Relaxed structures: LaIrZn

Films of LaIrZn with (11-20) faces were cut to different thicknesses. Each has the bulk's composition, and bare surfaces. The in-plane lattice was held at the bulk's, and all atoms relaxed.

LaIrZn (P-6m2), relaxed in PBEsol (our DFT code):
{"group": "P-6m2", "cell": {"a": 4.314, "c": 3.952}, "sites": [["Ir", "1d", "1/3", "2/3", 0.5], ["La", "1a", 0, 0, 0], ["Zn", "1f", "2/3", "1/3", 0.5]]}

LaIrZn (P-6m2), relaxed in GAM (VASP) (doubtful: it relaxed to a cell whose proportions differ from the given one's by over 8%):
{"group": "P-6m2", "cell": {"a": 4.501, "c": 3.876}, "sites": [["Ir", "1d", "1/3", "2/3", 0.5], ["La", "1a", 0, 0, 0], ["Zn", "1f", "2/3", "1/3", 0.5]]}

LaIrZn (P-6m2), relaxed in r2SCAN+D3(BJ)-ATM+SOC (our DFT code):
{"group": "P-6m2", "cell": {"a": 4.322, "c": 4.032}, "sites": [["Ir", "1d", "1/3", "2/3", 0.5], ["La", "1a", 0, 0, 0], ["Zn", "1f", "2/3", "1/3", 0.5]]}

The (11-20) surface of LaIrZn (P-6m2), 4.3 Å film, relaxed in r2SCAN (our DFT code):
6
Lattice="4.0562 0 0 0 7.5046 0 0 0 15.1571" pbc="T T F"
Zn 2.028 6.879 5.947
La 0 3.127 6.734
Ir 2.028 1.251 7.579
Ir 2.028 5.003 7.579
La 0 6.879 8.423
Zn 2.028 3.127 9.21

The (11-20) surface of LaIrZn (P-6m2), 4.3 Å film, relaxed in PBEsol (our DFT code):
6
Lattice="3.952 0 0 0 7.4724 0 0 0 15.1571" pbc="T T F"
Zn 1.976 6.85 5.947
La 0 3.114 6.721
Ir 1.976 1.245 7.578
Ir 1.976 4.982 7.579
La 0 6.85 8.436
Zn 1.976 3.113 9.21

The (11-20) surface of LaIrZn (P-6m2), 4.3 Å film, relaxed in GAM (VASP):
6
Lattice="3.8761 0 0 0 7.7967 0 0 0 15.1571" pbc="T T F"
Zn 1.938 7.147 5.881
La 0 3.249 6.668
Ir 1.938 1.299 7.579
Ir 1.938 5.198 7.579
La 0 7.147 8.489
Zn 1.938 3.249 9.276

The (11-20) surface of LaIrZn (P-6m2), 4.3 Å film, relaxed in r2SCAN+D3(BJ)-ATM+SOC (our DFT code):
6
Lattice="4.0317 0 0 0 7.4858 0 0 0 15.1571" pbc="T T F"
Zn 2.016 6.862 5.953
La 0 3.119 6.711
Ir 2.016 1.248 7.579
Ir 2.016 4.991 7.579
La 0 6.862 8.446
Zn 2.016 3.119 9.204

The (11-20) surface of LaIrZn (P-6m2), 6.5 Å film, relaxed in r2SCAN (our DFT code):
9
Lattice="4.0562 0 0 0 7.5046 0 0 0 17.3142" pbc="T T F"
Zn 2.028 6.325 6.504
Ir 2.028 1.354 6.572
La 0 3.473 6.555
La 0 0.11 8.657
Zn 2.028 2.563 8.657
Ir 2.028 5.043 8.657
Ir 2.028 1.354 10.742
La 0 3.473 10.759
Zn 2.028 6.325 10.81

The (11-20) surface of LaIrZn (P-6m2), 6.5 Å film, relaxed in PBEsol (our DFT code):
9
Lattice="3.952 0 0 0 7.4724 0 0 0 17.3142" pbc="T T F"
Zn 1.976 6.291 6.502
Ir 1.976 1.335 6.573
La 0 3.491 6.601
La 0 0.132 8.657
Zn 1.976 2.528 8.657
Ir 1.976 4.994 8.657
Ir 1.976 1.335 10.742
La 0 3.491 10.713
Zn 1.976 6.291 10.812

The (11-20) surface of LaIrZn (P-6m2), 6.5 Å film, relaxed in GAM (VASP):
9
Lattice="3.8761 0 0 0 7.7967 0 0 0 17.3142" pbc="T T F"
Zn 1.938 6.556 6.34
Ir 1.938 1.38 6.479
La 0 3.677 6.581
La 0 0.179 8.657
Zn 1.938 2.596 8.657
Ir 1.938 5.186 8.657
La 0 3.677 10.734
Ir 1.938 1.38 10.835
Zn 1.938 6.556 10.975

The (11-20) surface of LaIrZn (P-6m2), 6.5 Å film, relaxed in r2SCAN+D3(BJ)-ATM+SOC (our DFT code):
9
Lattice="4.0317 0 0 0 7.4858 0 0 0 17.3142" pbc="T T F"
La 0 3.471 6.548
Zn 2.016 6.309 6.502
Ir 2.016 1.346 6.573
La 0 0.102 8.657
Zn 2.016 2.557 8.657
Ir 2.016 5.034 8.657
Ir 2.016 1.346 10.742
La 0 3.471 10.766
Zn 2.016 6.309 10.812

The (11-20) surface of LaIrZn (P-6m2), 8.6 Å film, relaxed in r2SCAN (our DFT code):
12
Lattice="4.0562 0 0 0 7.5046 0 0 0 19.4713" pbc="T T F"
Zn 2.028 6.462 6.182
La 0 3.537 6.671
Ir 2.028 1.389 6.832
Ir 2.028 4.939 8.197
La 0 7.47 8.367
Zn 2.028 2.47 9.05
Zn 2.028 6.223 10.421
La 0 3.717 11.105
Ir 2.028 1.187 11.275
Ir 2.028 5.141 12.639
La 0 7.289 12.8
Zn 2.028 2.709 13.289

The (11-20) surface of LaIrZn (P-6m2), 8.6 Å film, relaxed in PBEsol (our DFT code):
12
Lattice="3.952 0 0 0 7.4724 0 0 0 19.4713" pbc="T T F"
Zn 1.976 6.416 6.186
La 0 3.52 6.694
Ir 1.976 1.372 6.818
Ir 1.976 4.936 8.229
La 0 7.441 8.393
Zn 1.976 2.467 9.027
Zn 1.976 6.203 10.445
La 0 3.705 11.078
Ir 1.976 1.2 11.243
Ir 1.976 5.109 12.653
La 0 7.257 12.777
Zn 1.976 2.68 13.286

The (11-20) surface of LaIrZn (P-6m2), 8.6 Å film, relaxed in GAM (VASP):
12
Lattice="3.8761 0 0 0 7.7967 0 0 0 19.4713" pbc="T T F"
Zn 1.938 6.61 6.098
Ir 1.938 1.389 6.594
La 0 3.657 6.597
Ir 1.938 5.182 8.319
La 0 0.071 8.496
Zn 1.938 2.583 8.869
Zn 1.938 6.481 10.602
La 0 3.969 10.975
Ir 1.938 1.284 11.152
Ir 1.938 5.287 12.877
La 0 7.556 12.875
Zn 1.938 2.712 13.373

The (11-20) surface of LaIrZn (P-6m2), 8.6 Å film, relaxed in r2SCAN+D3(BJ)-ATM+SOC (our DFT code):
12
Lattice="4.0317 0 0 0 7.4858 0 0 0 19.4713" pbc="T T F"
Zn 2.016 6.444 6.208
La 0 3.523 6.653
Ir 2.016 1.391 6.829
Ir 2.016 4.925 8.219
La 0 7.453 8.398
Zn 2.016 2.465 9.042
Zn 2.016 6.208 10.429
La 0 3.71 11.073
Ir 2.016 1.183 11.252
Ir 2.016 5.134 12.642
La 0 7.266 12.818
Zn 2.016 2.701 13.264

The (11-20) surface of LaIrZn (P-6m2), 10.8 Å film, relaxed in r2SCAN (our DFT code):
15
Lattice="4.0562 0 0 0 7.5046 0 0 0 21.6284" pbc="T T F"
Zn 2.028 6.422 6.372
Ir 2.028 1.393 6.735
La 0 3.525 6.663
Ir 2.028 5.021 8.464
La 0 0.043 8.616
Zn 2.028 2.547 8.871
Ir 2.028 1.024 10.814
La 0 3.775 10.814
Zn 2.028 6.08 10.814
Zn 2.028 2.547 12.757
La 0 0.043 13.012
Ir 2.028 5.021 13.165
Ir 2.028 1.393 14.894
La 0 3.525 14.966
Zn 2.028 6.422 15.257

The (11-20) surface of LaIrZn (P-6m2), 10.8 Å film, relaxed in PBEsol (our DFT code):
15
Lattice="3.952 0 0 0 7.4724 0 0 0 21.6284" pbc="T T F"
Zn 1.976 6.386 6.367
Ir 1.976 1.383 6.737
La 0 3.522 6.692
Ir 1.976 5.004 8.472
La 0 0.043 8.618
Zn 1.976 2.534 8.871
Ir 1.976 1.027 10.814
La 0 3.744 10.814
Zn 1.976 6.054 10.814
Zn 1.976 2.534 12.757
La 0 0.043 13.011
Ir 1.976 5.004 13.157
Ir 1.976 1.383 14.891
La 0 3.522 14.937
Zn 1.976 6.386 15.262

The (11-20) surface of LaIrZn (P-6m2), 10.8 Å film, relaxed in GAM (VASP):
15
Lattice="3.8761 0 0 0 7.7967 0 0 0 21.6284" pbc="T T F"
Zn 1.938 6.596 6.11
Ir 1.938 1.407 6.489
La 0 3.675 6.52
Ir 1.938 5.228 8.418
La 0 0.066 8.49
Zn 1.938 2.616 8.71
Ir 1.938 1.174 10.814
La 0 3.905 10.814
Zn 1.938 6.423 10.814
Zn 1.938 2.616 12.918
La 0 0.066 13.138
Ir 1.938 5.228 13.21
Ir 1.938 1.407 15.139
La 0 3.675 15.109
Zn 1.938 6.596 15.519

The (11-20) surface of LaIrZn (P-6m2), 10.8 Å film, relaxed in r2SCAN+D3(BJ)-ATM+SOC (our DFT code):
15
Lattice="4.0317 0 0 0 7.4858 0 0 0 21.6284" pbc="T T F"
Zn 2.016 6.401 6.375
La 0 3.511 6.644
Ir 2.016 1.388 6.729
Ir 2.016 5.016 8.472
La 0 0.032 8.624
Zn 2.016 2.543 8.862
Ir 2.016 1.039 10.814
La 0 3.764 10.814
Zn 2.016 6.072 10.814
Zn 2.016 2.543 12.767
La 0 0.032 13.004
Ir 2.016 5.016 13.156
Ir 2.016 1.388 14.9
La 0 3.511 14.984
Zn 2.016 6.401 15.253
